Ta5Ti6NbAl12 (I4/mmm)

Ta5Ti6NbAl12 was modelled from TiAl (P4/mmm) by making a 3 + 3 superlattice of Ti and Nb (001) planes, then replacing 83.3% of the Nb by Ta in an ordered pattern.

Method
Our DFT code relaxed the cell in r2SCAN, with our DFT code's soft PAW datasets, plane waves to 500 eV, Gaussian smearing of 0.1 eV. That geometry also served for the hybrid HSE06 (our DFT code). A copy was also relaxed with PBEsol (our DFT code).

Computing times, on virtual CPUs of a shared AMD EPYC server
Method | k-points | One run
r2SCAN (our DFT code) | 7×7×7 | 2 min on 2 CPUs
r2SCAN (VASP) | 7×7×7 | not given
PBEsol (our DFT code) | 7×7×7 | 2.5 min on 1 CPU
HSE06 (our DFT code) | 7×7×7 | 1.7 min on 16 CPUs
One run is the wall time to compute the 24-atom cell from scratch, at fixed geometry with those k-points, plus any analysis of its bands, orbitals and charges, which differs between methods.

HSE06 tends to make a metal's bands too wide and its moments too large, so a GGA is often nearer to measurement. The density of states is a broadened average over interpolated bands, and can be 20% or more from the value at the Fermi level itself. The k-mesh alone can make changes of about 3% in the density of states, so its trend here is hardly resolved.

Structure
{"space_group": "I4/mmm (No. 139)", "abc_angstrom": [3.983, 3.983, 49.413], "angles": [90, 90, 90], "sites": [["Al", "8g", 0, 0.5, 0.0424], ["Al", "8g", 0, 0.5, 0.1267], ["Al", "8g", 0, 0.5, 0.2089], ["Ta", "4e", 0, 0, 0.0846], ["Ta", "4e", 0, 0, 0.4155], ["Ta", "2a", 0, 0, 0], ["Nb", "2b", 0, 0, 0.5], ["Ti", "4e", 0, 0, 0.168], ["Ti", "4e", 0, 0, 0.3319], ["Ti", "4e", 0, 0, 0.25]]}

Properties
Method | Formation energy (eV/atom) | Volume per atom (Å³) | Density of states within 0.4 eV of E_F (states/eV per atom)
r2SCAN | −0.373 | 16.33 | 0.61
HSE06 | n/a | n/a | 0.46
PBEsol | −0.324 | 16.08 | 0.68

It has no band gap in r2SCAN, and the states at the Fermi level are mainly Ti d and Ta d. It has none in HSE06 either.

Stability
At 0 K, the machine-learned potential PET-OMAD-S finds no imaginary vibration at the zone centre.